Relaxed structures: Ta2O5

The amount of V in Ta2O5 was varied, by putting it in place of one Ta atom in cells of 56, 28 and 14 atoms. In each cell the atoms and the lattice relaxed.

Ta2O5 (Pmmn), relaxed in HISS+SOC:
{"group": "Pmmn", "origin": 2, "cell": {"a": 3.822, "b": 12.966, "c": 3.837}, "sites": [["O", "2a", 0.25, 0.25, 0.0029], ["O", "4e", 0.25, 0.1018, 0.5047], ["O", "4e", 0.25, 0.5641, 0.9983], ["Ta", "4e", 0.25, 0.1043, 0.0148]]}

V substituting for Ta in Ta2O5 (Pmmn), 6.25% V, relaxed in PBEsol:
56
Lattice="0 0.0067 7.7413 7.6478 0.0034 3.8706 0 12.9229 0.0113" pbc="T T T"
O 1.912 4.485 1.872
O 0.015 10.989 1.909
O 1.912 8.316 1.96
O 3.828 0.017 3.843
Ta 3.843 1.922 3.751
O 1.912 2.416 3.849
Ta 0.002 11.047 3.79
Ta 3.822 11.047 3.79
O 5.756 2.428 3.853
O 3.829 4.095 3.872
O 1.912 6.423 3.855
O 5.766 6.474 3.895
O 0.007 8.85 3.886
O 3.817 8.85 3.886
O 1.912 10.512 3.871
O 5.741 10.55 3.868
Ta 5.79 4.577 3.982
Ta 1.912 8.323 3.955
Ta 5.74 8.359 3.971
Ta 1.912 4.544 4.14
O 7.627 1.939 5.76
O 3.83 1.95 5.755
O 5.728 4.547 5.848
O 1.912 8.268 5.844
O 5.74 8.423 5.844
O 0.012 10.992 5.78
O 3.812 10.992 5.78
O 1.912 4.524 5.924
Ta 0.037 1.934 7.622
Ta 3.787 1.934 7.622
Ta 7.629 1.925 7.622
O 0.044 0.022 7.708
O 3.78 0.022 7.708
O 7.644 0.02 7.714
O 1.912 2.404 7.742
O 5.716 2.431 7.724
O 7.643 4.098 7.743
O 0.012 8.842 7.75
O 3.812 8.842 7.75
O 1.912 10.483 7.733
O 5.73 10.553 7.738
Ta 0.008 11.056 7.66
Ta 3.816 11.056 7.66
O 0.068 4.118 7.768
O 3.756 4.118 7.768
O 1.912 6.349 7.808
O 5.706 6.477 7.766
Ta 1.912 8.316 7.825
Ta 5.732 8.362 7.842
Ta 5.682 4.581 7.853
V 1.912 4.62 7.977
O 3.845 1.943 9.631
O 7.641 1.953 9.626
O 5.744 4.55 9.719
O 5.732 8.426 9.714
O 3.808 10.996 9.65

V substituting for Ta in Ta2O5 (Pmmn), 6.25% V, relaxed in r2SCAN:
56
Lattice="0 0.005 7.7573 7.6444 0.0025 3.8787 0 12.933 0.0086" pbc="T T T"
O 1.911 4.489 1.874
O 0.013 11.002 1.904
O 1.911 8.332 1.972
Ta 3.841 1.918 3.734
O 3.828 0.015 3.848
Ta 0.002 11.057 3.761
Ta 3.82 11.057 3.761
O 1.911 2.419 3.855
O 5.753 2.428 3.86
O 3.827 4.097 3.882
O 1.911 6.428 3.865
O 5.76 6.477 3.908
O 0.007 8.855 3.897
O 3.815 8.855 3.897
O 1.911 10.524 3.876
O 5.739 10.555 3.872
Ta 5.785 4.583 4.016
Ta 1.911 8.324 3.997
Ta 5.737 8.361 4.006
Ta 1.911 4.549 4.162
O 7.626 1.94 5.768
O 3.825 1.952 5.762
O 0.01 11.003 5.783
O 3.812 11.003 5.783
O 1.911 4.531 5.935
O 5.726 4.549 5.865
O 1.911 8.281 5.863
O 5.737 8.422 5.863
Ta 0.037 1.929 7.613
Ta 3.785 1.929 7.613
Ta 7.625 1.921 7.613
Ta 0.008 11.065 7.639
Ta 3.814 11.065 7.639
O 0.041 0.019 7.719
O 3.781 0.019 7.719
O 7.639 0.018 7.727
O 5.714 2.431 7.739
O 1.911 10.492 7.746
O 1.911 2.399 7.757
O 0.067 4.119 7.785
O 3.755 4.119 7.785
O 7.64 4.099 7.761
O 1.911 6.354 7.833
O 5.707 6.48 7.787
O 0.012 8.846 7.768
O 3.811 8.846 7.768
O 5.728 10.557 7.751
Ta 5.681 4.586 7.894
Ta 1.911 8.319 7.875
Ta 5.73 8.364 7.885
V 1.911 4.623 8.006
O 3.841 1.943 9.647
O 7.641 1.954 9.641
O 5.741 4.552 9.744
O 5.729 8.424 9.742
O 3.809 11.007 9.661

V substituting for Ta in Ta2O5 (Pmmn), 6.25% V, relaxed in r2SCAN+SOC:
56
Lattice="0 0.0057 7.7502 7.6411 0.0028 3.8751 0 12.933 0.0096" pbc="T T T"
O 1.91 4.489 1.869
O 0.013 11.003 1.905
O 1.91 8.334 1.968
Ta 3.839 1.917 3.736
O 3.825 0.015 3.846
Ta 0.002 11.058 3.768
Ta 3.818 11.058 3.768
O 1.91 2.419 3.852
O 5.75 2.429 3.857
O 3.825 4.097 3.877
O 1.91 6.428 3.856
O 5.757 6.478 3.903
O 0.007 8.856 3.893
O 3.814 8.856 3.893
O 1.91 10.524 3.874
O 5.736 10.555 3.87
Ta 5.782 4.584 4.008
Ta 1.91 8.324 3.983
Ta 5.734 8.361 4.002
Ta 1.91 4.55 4.155
O 7.623 1.939 5.764
O 3.824 1.952 5.758
O 0.01 11.003 5.781
O 3.811 11.003 5.781
O 1.91 4.533 5.927
O 5.721 4.551 5.859
O 1.91 8.278 5.855
O 5.735 8.421 5.857
Ta 0.037 1.929 7.611
Ta 3.783 1.929 7.611
Ta 7.622 1.92 7.611
Ta 0.008 11.067 7.643
Ta 3.813 11.067 7.643
O 0.04 0.02 7.713
O 3.78 0.02 7.713
O 7.636 0.018 7.721
O 1.91 2.4 7.749
O 5.712 2.432 7.732
O 1.91 10.493 7.74
O 5.726 10.558 7.745
O 0.066 4.119 7.779
O 3.755 4.119 7.779
O 7.637 4.1 7.752
O 1.91 6.355 7.825
O 5.704 6.48 7.779
O 0.012 8.847 7.761
O 3.809 8.847 7.761
Ta 5.679 4.587 7.883
Ta 1.91 8.32 7.858
Ta 5.727 8.364 7.877
V 1.91 4.625 7.995
O 3.838 1.942 9.639
O 7.638 1.954 9.633
O 5.74 4.554 9.734
O 5.727 8.424 9.732
O 3.807 11.008 9.655

V substituting for Ta in Ta2O5 (Pmmn), 6.25% V, relaxed in HISS+SOC:
56
Lattice="0 0.007 7.6889 7.62 0.0035 3.8445 0 12.8751 0.0118" pbc="T T T"
O 1.905 4.479 1.827
O 1.905 8.286 1.943
O 0.014 10.961 1.9
Ta 3.831 1.91 3.727
O 3.815 0.015 3.82
O 1.905 2.418 3.821
O 5.735 2.426 3.825
O 3.812 4.073 3.846
O 1.905 6.395 3.822
O 1.905 10.469 3.845
O 5.72 10.503 3.84
Ta 0.003 11.009 3.77
Ta 3.807 11.009 3.77
O 5.744 6.451 3.866
Ta 1.905 8.284 3.926
Ta 5.719 8.325 3.939
O 0.008 8.82 3.862
O 3.802 8.82 3.862
Ta 5.771 4.566 3.953
Ta 1.905 4.525 4.128
O 3.812 1.938 5.719
O 7.604 1.925 5.726
O 0.01 10.962 5.745
O 3.8 10.962 5.745
O 5.705 4.54 5.804
O 1.905 8.232 5.803
O 5.719 8.378 5.801
O 1.905 4.514 5.883
Ta 0.04 1.926 7.572
Ta 3.77 1.926 7.572
Ta 7.599 1.914 7.571
Ta 0.008 11.02 7.614
Ta 3.802 11.02 7.614
O 0.042 0.021 7.657
O 3.768 0.021 7.657
O 7.615 0.019 7.665
O 1.905 2.395 7.689
O 5.695 2.429 7.669
O 0.066 4.098 7.722
O 3.744 4.098 7.722
O 7.618 4.076 7.69
O 5.686 6.455 7.711
O 0.012 8.815 7.699
O 3.798 8.815 7.699
O 1.905 10.438 7.679
O 5.71 10.506 7.685
Ta 5.659 4.569 7.797
O 1.905 6.316 7.761
Ta 1.905 8.287 7.772
Ta 5.711 8.329 7.784
V 1.905 4.614 7.931
O 3.826 1.928 9.57
O 7.618 1.942 9.563
O 5.725 4.544 9.649
O 5.711 8.381 9.645
O 3.796 10.968 9.589

V substituting for Ta in Ta2O5 (Pmmn), 12.5% V, relaxed in HSE06:
28
Lattice="-3.8066 -0.0027 -3.8826 3.8066 -0.0027 -3.8826 0 -12.8235 -0.0093" pbc="T T T"
O 0.003 -4.071 -7.762
O -0.024 -10.896 -5.899
O 0.007 -1.914 -5.875
O -1.903 -4.616 -5.785
O 1.903 -4.55 -5.8
O -1.903 -8.311 -5.705
Ta -0.03 -10.886 -4.068
Ta -0.002 -1.853 -4.031
O -0.016 -12.799 -3.935
O -1.903 -10.415 -3.895
O 1.903 -10.38 -3.939
O -3.765 -8.731 -3.861
O -0.042 -8.731 -3.861
O 1.903 -6.447 -3.923
O -0.003 -4.068 -3.88
O -1.903 -2.417 -3.913
O 1.903 -2.39 -3.894
O -1.903 -6.534 -3.808
Ta -1.903 -4.585 -3.751
Ta 1.903 -4.57 -3.75
V -1.903 -8.252 -3.628
Ta 1.903 -8.311 -3.58
O 0.024 -10.893 -2.016
O -1.903 -8.364 -2.033
O -0.007 -1.912 -1.992
Ta 0.03 -10.883 -0.185
O 0.016 -12.797 -0.053
Ta 0.002 -1.851 -0.148

V substituting for Ta in Ta2O5 (Pmmn), 12.5% V, relaxed in PBEsol:
28
Lattice="-3.8103 -0.005 -3.8732 3.8103 -0.005 -3.8732 0 -12.8422 -0.0171" pbc="T T T"
O -0.026 -10.91 -5.892
O 0.014 -1.931 -5.855
O -1.905 -4.619 -5.787
O 1.905 -4.55 -5.8
O -1.905 -8.337 -5.694
Ta -0.029 -10.902 -4.037
Ta -0.003 -1.86 -3.973
O -0.022 -12.818 -3.931
O -1.905 -10.429 -3.887
O 1.905 -10.407 -3.937
O -3.768 -8.741 -3.862
O -0.042 -8.741 -3.862
O 1.905 -6.46 -3.921
O -3.807 -4.076 -3.88
O -0.004 -4.076 -3.88
O -1.905 -2.42 -3.911
O 1.905 -2.391 -3.879
O -1.905 -6.539 -3.809
Ta -1.905 -4.595 -3.796
Ta 1.905 -4.574 -3.798
V -1.905 -8.274 -3.638
Ta 1.905 -8.329 -3.601
O 0.026 -10.905 -2.019
O -1.905 -8.387 -2.006
O -0.014 -1.926 -1.982
Ta 0.029 -10.897 -0.164
O 0.022 -12.813 -0.058
Ta 0.003 -1.855 -0.1

V substituting for Ta in Ta2O5 (Pmmn), 12.5% V, relaxed in r2SCAN:
28
Lattice="-3.8087 -0.0034 -3.8834 3.8087 -0.0034 -3.8834 0 -12.851 -0.0118" pbc="T T T"
O -0.023 -10.913 -5.905
O 0.014 -1.927 -5.877
O -1.904 -4.622 -5.789
O 1.904 -4.543 -5.802
O -1.904 -8.332 -5.708
Ta -0.028 -10.914 -4.065
Ta -0.002 -1.859 -4.021
O -0.017 -12.827 -3.94
O -1.904 -10.443 -3.898
O 1.904 -10.409 -3.938
O -3.766 -8.747 -3.867
O -0.043 -8.747 -3.867
O 1.904 -6.462 -3.93
O -3.805 -4.079 -3.884
O -0.003 -4.079 -3.884
O -1.904 -2.417 -3.921
O 1.904 -2.392 -3.888
O -1.904 -6.541 -3.804
Ta -1.904 -4.598 -3.764
Ta 1.904 -4.581 -3.764
V -1.904 -8.276 -3.633
Ta 1.904 -8.329 -3.595
O 0.023 -10.909 -2.022
O -1.904 -8.396 -2.011
O -0.014 -1.923 -1.994
Ta 0.028 -10.91 -0.181
O 0.017 -12.824 -0.056
Ta 0.002 -1.856 -0.137

V substituting for Ta in Ta2O5 (Pmmn), 12.5% V, relaxed in r2SCAN+SOC:
28
Lattice="-3.8074 -0.0038 -3.8794 3.8074 -0.0038 -3.8794 0 -12.8514 -0.013" pbc="T T T"
O -0.023 -10.914 -5.899
O 0.015 -1.927 -5.869
O -1.904 -4.623 -5.786
O 1.904 -4.543 -5.799
O -1.904 -8.333 -5.704
Ta -0.028 -10.915 -4.057
Ta -0.002 -1.859 -4.007
O -0.016 -12.828 -3.936
O -1.904 -10.445 -3.895
O 1.904 -10.41 -3.935
O -3.765 -8.748 -3.865
O -0.042 -8.748 -3.865
O 1.904 -6.463 -3.929
O -3.804 -4.08 -3.881
O -0.003 -4.08 -3.881
O -1.904 -2.417 -3.918
O 1.904 -2.392 -3.883
O -1.904 -6.54 -3.802
Ta -1.904 -4.598 -3.77
Ta 1.904 -4.582 -3.771
V -1.904 -8.275 -3.632
Ta 1.904 -8.329 -3.595
O 0.023 -10.91 -2.02
O -1.904 -8.396 -2.01
O -0.015 -1.923 -1.99
Ta 0.028 -10.911 -0.177
O 0.016 -12.824 -0.056
Ta 0.002 -1.855 -0.127

V substituting for Ta in Ta2O5 (Pmmn), 12.5% V, relaxed in HISS+SOC:
28
Lattice="-3.7969 -0.004 -3.8524 3.7969 -0.004 -3.8524 0 -12.7809 -0.0136" pbc="T T T"
O -0.022 -10.858 -5.855
O -1.898 -4.607 -5.753
O 1.898 -4.53 -5.768
O 0.011 -1.915 -5.824
O -1.898 -8.285 -5.661
Ta -0.031 -10.849 -4.018
Ta -0.003 -1.848 -3.962
O -0.018 -12.758 -3.907
O -1.898 -10.377 -3.871
O 1.898 -10.343 -3.913
O 1.898 -6.429 -3.908
O -3.794 -4.056 -3.855
O -0.003 -4.056 -3.855
O -1.898 -2.412 -3.89
O 1.898 -2.385 -3.862
O -3.758 -8.703 -3.832
O -0.039 -8.703 -3.832
O -1.898 -6.516 -3.779
Ta -1.898 -4.573 -3.761
Ta 1.898 -4.556 -3.763
Ta 1.898 -8.284 -3.56
V -1.898 -8.225 -3.608
O 0.022 -10.854 -2.003
O -1.898 -8.343 -2.028
O -0.011 -1.911 -1.971
Ta 0.031 -10.845 -0.165
O 0.018 -12.754 -0.054
Ta 0.003 -1.844 -0.11

V substituting for Ta in Ta2O5 (Pmmn), 25% V, relaxed in HSE06:
14
Lattice="-3.7811 0 0 0 -0.0002 -3.8994 0 -12.6545 -0.0012" pbc="T T T"
O 0 -8.568 -3.86
O -1.891 -6.48 -3.884
O 0 -4.047 -3.894
Ta -1.891 -4.561 -3.747
V -1.891 -8.182 -3.546
O 0 -10.72 -2.024
O -1.891 -8.218 -1.986
O 0 -1.886 -1.998
O -1.891 -4.582 -1.914
Ta 0 -10.678 -0.201
Ta 0 -1.818 -0.158
O 0 -12.603 -0.044
O -1.891 -10.177 -0.033
O -1.891 -2.39 -0.015

V substituting for Ta in Ta2O5 (Pmmn), 25% V, relaxed in PBEsol:
14
Lattice="-3.7832 0 0 0 -0.0047 -3.8847 0 -12.69 -0.0159" pbc="T T T"
O 0 -8.591 -3.862
O -1.892 -6.496 -3.875
Ta -1.892 -4.574 -3.79
V -1.892 -8.213 -3.556
O 0 -10.755 -2.036
O -1.892 -8.258 -1.962
O 0 -1.902 -1.991
O -1.892 -4.594 -1.92
Ta 0 -10.707 -0.19
O 0 -12.635 -0.061
Ta 0 -1.821 -0.116
O -1.892 -10.212 -0.045
O 0 -4.052 -0.006
O -1.892 -2.394 -0.018

V substituting for Ta in Ta2O5 (Pmmn), 25% V, relaxed in r2SCAN:
14
Lattice="-3.7828 0 0 0 -0.0024 -3.8972 0 -12.694 -0.0085" pbc="T T T"
O 0 -8.594 -3.869
O -1.891 -6.495 -3.882
O 0 -4.06 -3.897
Ta -1.891 -4.576 -3.762
V -1.891 -8.211 -3.554
O 0 -10.752 -2.035
O -1.891 -8.257 -1.969
O 0 -1.899 -2.001
O -1.891 -4.587 -1.915
Ta 0 -10.717 -0.202
O 0 -12.642 -0.055
Ta 0 -1.822 -0.147
O -1.891 -10.219 -0.038
O -1.891 -2.392 -0.017

V substituting for Ta in Ta2O5 (Pmmn), 25% V, relaxed in r2SCAN+SOC:
14
Lattice="-3.7816 0 0 0 -0.0026 -3.8937 0 -12.6931 -0.0092" pbc="T T T"
O 0 -8.594 -3.867
O -1.891 -6.494 -3.879
O 0 -4.06 -3.894
Ta -1.891 -4.576 -3.762
V -1.891 -8.21 -3.553
O 0 -10.752 -2.034
O -1.891 -8.256 -1.967
O 0 -1.899 -1.999
O -1.891 -4.587 -1.914
Ta 0 -10.716 -0.2
O 0 -12.641 -0.056
Ta 0 -1.822 -0.144
O -1.891 -10.219 -0.038
O -1.891 -2.391 -0.017

V substituting for Ta in Ta2O5 (Pmmn), 25% V, relaxed in HISS+SOC:
14
Lattice="-3.7692 0 0 0 -0.002 -3.864 0 -12.6225 -0.0072" pbc="T T T"
O -1.885 -6.469 -3.858
O 0 -8.55 -3.827
Ta -1.885 -4.557 -3.762
V -1.885 -8.164 -3.521
O 0 -10.689 -2.008
O -1.885 -8.2 -1.977
O 0 -1.877 -1.976
O -1.885 -4.572 -1.911
Ta 0 -10.653 -0.175
Ta 0 -1.814 -0.115
O 0 -12.57 -0.046
O -1.885 -10.144 -0.039
O 0 -4.033 -0.002
O -1.885 -2.389 -0.02
